VAu6Li (P4/mmm)

This crystal was built from VAu6Cu (P4/mmm) by replacing Cu by Li.

Method
The geometry is from PBEsol (GPAW, 600 eV cutoff) under symmetry constraints. Values from the machine-learned potential MACE-MPA-0 follow a separate relaxation.

Computing times, on virtual CPUs of a shared Intel Xeon server
Method | k-points | One run
PBEsol (GPAW) | 5×5×5 | 4.9 min on 8 CPUs
MACE-MPA-0 | n/a | under 1 s on 1 CPU
PBEsol+DMFT (w2dynamics) | 8×8×4 | not given
One run is the wall time to compute the 16-atom cell from scratch, at fixed geometry with those k-points, plus any analysis of its bands, orbitals and charges, which differs between methods. DMFT's k-points and times are for primitive cells, which can have fewer atoms, and one run covers its bands and all the iterations of its loop.

The density of states is a broadened average over interpolated bands, and can be 20% or more from the value at the Fermi level itself. Bulk VAu6Li was computed with one antiparallel order, which can lower its symmetry. At its relaxed geometry under PBEsol, the parallel order ends about 70 meV per magnetic atom higher, and no other order was tried.

Structure
The crystal is tetragonal (P4/mmm). Its 16-atom cell in extended XYZ format, in Å:
16
Lattice="-4.0481 -4.0481 0 -4.0481 4.0481 0 -4.0481 0 -8.0623" pbc="T T T"
V 0 0 0
V -4.048 0 0
Li -4.048 0 -4.031
Li -8.096 0 -4.031
Au -2.024 -2.024 0
Au -6.072 -2.024 -4.031
Au -8.096 -2.024 -6.045
Au -4.048 2.024 -2.018
Au -10.12 0 -6.045
Au -2.024 0 -2.018
Au -2.024 2.024 0
Au -6.072 2.024 -4.031
Au -8.096 2.024 -6.045
Au -4.048 -2.024 -2.018
Au -6.072 0 -6.045
Au -6.072 0 -2.018

Properties
Property | PBEsol | MACE-MPA-0
Formation energy (eV/atom) | −0.123 | −0.118
Volume per atom (Å³) | 16.51 | 17.26
Bulk modulus (GPa) | n/a | 106
Density of states within 0.4 eV of E_F (states/eV per atom) | 0.74 | n/a

It has no band gap in PBEsol, and the states at the Fermi level are mainly V d and Au d. Dynamical mean-field theory (PBEsol+DMFT in w2dynamics; U = 4.9 eV and J = 0.64 eV on V d) describes the paramagnet at 600 K. Such results depend on U and J. The paramagnet is a bad metal, in which d electrons of V scatter too strongly to form quasiparticles, so it has no mass enhancement. It has unscreened d moments of up to 3.3 μB.

Stability
At 0 K, MACE-MPA-0 finds no imaginary vibration in a supercell of 64 atoms.